Computed properties of BaSrPt2Ga2 (P-3m1)

The starting structure is a calculated one from the Alexandria database (agm004752123).

How was it computed?
We optimised the atoms and lattice with plane-wave r2SCAN in our DFT code, keeping the symmetry. We then ran the hybrid HSE06 (our DFT code) on the result. For comparison we relaxed it with PBEsol (our DFT code) and the machine-learned potential PET-OMAD-S.

Computing times, on virtual CPUs of a shared AMD EPYC server
Method | k-points | One run
r2SCAN (our DFT code) | 10×10×4 | 52 s on 1 CPU
r2SCAN (VASP) | 10×10×4 | not given
PBEsol (our DFT code) | 10×10×4 | 32 s on 1 CPU
r2SCAN+SOC (our DFT code) | 10×10×4 | 87 s on 1 CPU
TM (VASP) | 10×10×4 | not given
OFR2 (VASP) | 10×10×4 | not given
HSE06 (our DFT code) | 10×10×4 | 34 s on 8 CPUs
PET-OMAD-S | n/a | under 1 s on 1 CPU
One run is the wall time to compute the 6-atom cell from scratch, at fixed geometry with those k-points, plus any analysis of its bands, orbitals and charges, which differs between methods.

HSE06 tends to make a metal's bands too wide and its moments too large, so a GGA is often nearer to measurement. The density of states is a broadened average over interpolated bands, and can be 20% or more from the value at the Fermi level itself.

Where are the atoms?
data_BaSrPt2Ga2
_symmetry_space_group_name_H-M 'P-3m1'
_symmetry_Int_Tables_number 164
_cell_length_a 4.348
_cell_length_b 4.348
_cell_length_c 9.306
_cell_angle_alpha 90
_cell_angle_beta 90
_cell_angle_gamma 120
loop_
_atom_site_label
_atom_site_fract_x
_atom_site_fract_y
_atom_site_fract_z
Ga1 0.3333 0.6667 0.2619
Sr1 0 0 0.5
Ba1 0 0 0
Pt1 0.6667 0.3333 0.2621

What does the calculation predict?
Property | r2SCAN | HSE06 | PBEsol | PET-OMAD-S
Formation energy (eV/atom) | −0.873 | n/a | −0.760 | −0.760
Volume per atom (Å³) | 25.39 | n/a | 24.40 | 24.79
Bulk modulus (GPa) | n/a | n/a | 66 | 59
Density of states at E_F (states/eV per atom) | 0.53 | 0.46 | 0.53 | n/a
Shear modulus (GPa) | n/a | n/a | 15 | 16
Debye temperature from elasticity (K) | n/a | n/a | 155 | 160
Highest phonon at Γ (cm⁻¹) | n/a | n/a | 198 | 201

It has no band gap in r2SCAN. It has none in HSE06 either.

What is known of its stability?
At 0 K, PBEsol finds no imaginary vibration at the zone centre.